NaFe5O8 (R-3m)

The starting structure is Materials Project mp-759974.

VASP relaxed the atoms and the lattice in PBE+U, with PBE PAW potentials (O, Na_pv, Fe_pv), a 520 eV cutoff, Gaussian smearing of 0.05 eV, U = 5.3 eV on Fe d and 5×5×5 k-points along the computed cell's own vectors. r2SCAN was run once at that geometry, with no U, from the same starting spins. The spins are collinear and spin–orbit coupling is left out, so no moment has an orbital part. An atom's moment is the part within a sphere round it, so the atoms' moments needn't add up to the cell's. In a test, such moments on V to Ni lay typically 0.2 to 0.4 μB from measured ordered moments. In a test, a search of spin orders like the one below ended with antiparallel spins for three in four known antiferromagnets, and with parallel ones for seven in eight ferromagnets.

Computing times, on virtual CPUs of a shared server
Method | k-points | Work | Runs | Total CPU time
PBE+U (VASP) | 5×5×5 | 1 cell of 14 atoms, relaxed | 7 | 2.9 h
r2SCAN (VASP) | 5×5×5 | 1 cell of 14 atoms, fixed geometry | 1 | 19 min
A total includes any relaxation, mostly from another method's geometry, and further runs for band edges, spin states, other properties or references, whose cells and meshes can differ.

The PBE+U formation energy is against the pure elements, each relaxed by the same method but with no U on Fe. It includes the fitted corrections of Wang et al. (2021) that the Materials Project uses: −0.687 eV for each O and −2.256 eV for each Fe. In a test on known compounds, such values lay typically 0.05 eV per atom from measured enthalpies, and over 0.18 in one case of ten. It doesn't show whether the crystal is stable against other compounds.

The crystal is trigonal (R-3m). Its 14-atom cell in fractional coordinates:
a, b, c = 6.06, 6.06, 6.06 Å; α, β, γ = 59.56°, 59.56°, 59.56°
O 0.7584 0.7584 0.2671
O 0.7466 0.7466 0.7466
O 0.2534 0.2534 0.2534
O 0.2416 0.7329 0.2416
O 0.7329 0.2416 0.2416
O 0.2416 0.2416 0.7329
O 0.2671 0.7584 0.7584
O 0.7584 0.2671 0.7584
Na 0.5 0.5 0.5
Fe 0.5 0 0.5
Fe 0.1186 0.1186 0.1186
Fe 0 0.5 0.5
Fe 0.8814 0.8814 0.8814
Fe 0.5 0.5 0

Spin moments in μB, in the same order of atoms:
PBE+U: 0.04 0.14 0.14 0.04 0.04 0.04 0.04 0.04 0.00 4.24 −4.15 4.24 −4.15 4.24
r2SCAN: 0.05 0.18 0.18 0.05 0.05 0.05 0.05 0.05 0.00 4.03 −3.88 4.03 −3.88 4.03

Net spin moment of the 14-atom cell: PBE+U gives 5.00 μB, r2SCAN gives 5.00 μB
Formation energy: PBE+U gives −1.707 eV/atom
Volume: PBE+U gives 11.13 Å³ per atom

In PBE+U the state given has antiparallel spins that don't cancel, and a gap at the computed k-points. Its spins started with sizes of 5 μB on Fe. The crystal was first relaxed from a start with parallel spins, and two other patterns of signs were then tried at that geometry. The lower lay 206 meV per atom of Fe below the first state, so it was relaxed in its turn and is the one given. The first had parallel spins, with a net moment of 25.00 μB for this cell. An order that wasn't tried may lie lower. The relaxation kept the symmetry of the atoms and their starting spins. Any distortions of under 0.02 Å were then averaged out.